Monoclinic TiRuV4W2O20 from first principles

TiRuV4W2O20 was modelled from RuV2WO10 (Pmn21; itself made from TaNbO5 by substitution) by replacing 50% of the Ru by Ti in an ordered pattern.

Our DFT code relaxed the cell in r2SCAN, with our DFT code's soft PAW datasets, plane waves to 500 eV, Gaussian smearing of 0.1 eV. A copy was also relaxed with PBE (our DFT code).

Computing times, on virtual CPUs of a shared Intel Xeon (Granite Rapids) server
Method | k-points | One run
r2SCAN (our DFT code) | 6×3×5 | 2.3 min on 8 CPUs
r2SCAN (VASP) | 6×3×5 | not given
PBE (our DFT code) | 6×3×5 | 86 s on 8 CPUs
r2SCAN+rVV10 (our DFT code) | 6×3×5 | 2 min on 4 CPUs
One run is the wall time to compute the 28-atom cell from scratch, at fixed geometry with those k-points, plus any analysis of its bands, orbitals and charges, which differs between methods.

Spin-orbit coupling is left out of the properties listed below, though the crystal holds W.

Band gap (eV): r2SCAN gives 0.27, PBE gives 0.08
Formation energy (eV/atom): r2SCAN gives −2.226, PBE gives −2.091
Volume per atom (Å³): r2SCAN gives 15.27, PBE gives 15.91

At 0 K, the machine-learned potential PET-OMat-S finds it unstable, with imaginary vibration at the zone centre (down to 473i cm⁻¹). Its r2SCAN energy of mixing from RuV2WO10 and TiV2WO10 in the Pmn21 structure is −5 meV/atom.

Monoclinic, Pm (No. 6), with a = 6.749 Å, b = 5.456 Å, c = 11.622 Å, β = 92.7°
O 2c (0.006, 0.244, 0.2534), 1a (0.333, 0, 0.3155), 2c (0.702, 0.265, 0.3883), 1b (0.029, 1/2, 0.4494), 1a (0.473, 0, 0.5599), 2c (0.150, 0.228, 0.6376), 1b (0.755, 1/2, 0.6408), 2c (0.490, 0.259, 0.7496), 1a (0.221, 0, 0.8440), 2c (0.855, 0.263, 0.8443), 1b (0.552, 1/2, 0.9467), 1a (0.989, 0, 0.0531), 2c (0.322, 0.241, 0.1155), 1b (0.679, 1/2, 0.1887)
V 1b (0.851, 1/2, 0.3340), 1a (0.324, 0, 0.6797), 1b (0.623, 1/2, 0.7948), 1a (0.127, 0, 0.2066)
Ti 1a (0.545, 0, 0.4104)
Ru 1b (0.002, 1/2, 0.6075)
W 1a (0.980, 0, 0.8990), 1b (0.467, 1/2, 0.0923)